Computed properties of NbW2S6 (Cm)

The starting structure is that of WS2 (R3m), with 1/3 of the W replaced by Nb in one ordered arrangement.

The geometry is from PBE+D3(BJ) (GPAW, 500 eV cutoff) under symmetry constraints.

Computing times, on virtual CPUs of a shared server
Method | k-points | One run
PBE+D3(BJ) (GPAW) | 11×5×11 | 3.8 min on 8 CPUs
One run is the wall time to compute the 9-atom cell from scratch, at fixed geometry with those k-points, plus any analysis of its bands, orbitals and charges, which differs between methods.

The density of states is a broadened average over interpolated bands, and can be 20% or more from the value at the Fermi level itself. The formation energy's elemental references include the S8 molecule.

{"space_group": "Cm (No. 8)", "abc_angstrom": [14.997, 3.209, 6.969], "angles": [90, 109.57, 90], "sites": [["S", "2a", 0.3878, 0, 0.0397], ["S", "2a", 0.5046, 0, 0.7484], ["S", "2a", 0.0523, 0, 0.3706], ["S", "2a", 0.1698, 0, 0.0786], ["S", "2a", 0.7153, 0, 0.7002], ["S", "2a", 0.8342, 0, 0.4033], ["Nb", "2a", 0.3316, 0, 0.6647], ["W", "2a", 0.6656, 0, 0.3335], ["W", "2a", 0.0015, 0, 0.0046]]}

Formation energy (eV/atom): PBE+D3(BJ) gives −1.042
Volume per atom (Å³): PBE+D3(BJ) gives 17.55
Density of states at E_F (states/eV per atom): PBE+D3(BJ) gives 0.32

It has no band gap in PBE+D3(BJ), and the states at the Fermi level are mainly W d, Nb d and S p.